Relaxed structures: Fe7Ni

In Fe7Ni, every Ni atom was replaced by Mn, Co or Pt. Each began in the structure of Fe7Ni, and the atoms and the lattice relaxed within its symmetry.

Fe7Mn (Pmmm), spin-polarized, relaxed in PBEsol:
{"group": "Pmmm", "cell": {"a": 2.772, "b": 3.946, "c": 7.889}, "sites": [["Fe", "1b", 0.5, 0, 0], ["Fe", "1d", 0.5, 0, 0.5], ["Fe", "1g", 0, 0.5, 0.5], ["Fe", "2q", 0, 0, 0.2499], ["Fe", "2t", 0.5, 0.5, 0.2482], ["Mn", "1e", 0, 0.5, 0]]}

Fe7Co (Pmmm), spin-polarized, relaxed in r2SCAN:
{"group": "Pmmm", "cell": {"a": 2.849, "b": 4.034, "c": 8.078}, "sites": [["Co", "1e", 0, 0.5, 0], ["Fe", "1b", 0.5, 0, 0], ["Fe", "1d", 0.5, 0, 0.5], ["Fe", "1g", 0, 0.5, 0.5], ["Fe", "2q", 0, 0, 0.2519], ["Fe", "2t", 0.5, 0.5, 0.2458]]}

Fe7Pt (Pmmm), spin-polarized, relaxed in HSE06:
{"group": "Pmmm", "cell": {"a": 2.982, "b": 4.216, "c": 8.198}, "sites": [["Fe", "1b", 0.5, 0, 0], ["Fe", "1d", 0.5, 0, 0.5], ["Fe", "1g", 0, 0.5, 0.5], ["Fe", "2q", 0, 0, 0.255], ["Fe", "2t", 0.5, 0.5, 0.2622], ["Pt", "1e", 0, 0.5, 0]]}

Fe7Pt (Pmmm), held on the lattice of Fe7Ni, spin-polarized, relaxed in r2SCAN:
{"group": "Pmmm", "cell": {"a": 2.851, "b": 4.046, "c": 8.07}, "sites": [["Fe", "1b", 0.5, 0, 0], ["Fe", "1d", 0.5, 0, 0.5], ["Fe", "1g", 0, 0.5, 0.5], ["Fe", "2q", 0, 0, 0.2527], ["Fe", "2t", 0.5, 0.5, 0.2623], ["Pt", "1e", 0, 0.5, 0]]}

Fe7Pt (Pmmm), held on the lattice of Fe7Ni, spin-polarized, relaxed in PBEsol:
{"group": "Pmmm", "cell": {"a": 2.808, "b": 3.952, "c": 7.914}, "sites": [["Fe", "1b", 0.5, 0, 0], ["Fe", "1d", 0.5, 0, 0.5], ["Fe", "1g", 0, 0.5, 0.5], ["Fe", "2q", 0, 0, 0.2529], ["Fe", "2t", 0.5, 0.5, 0.2651], ["Pt", "1e", 0, 0.5, 0]]}
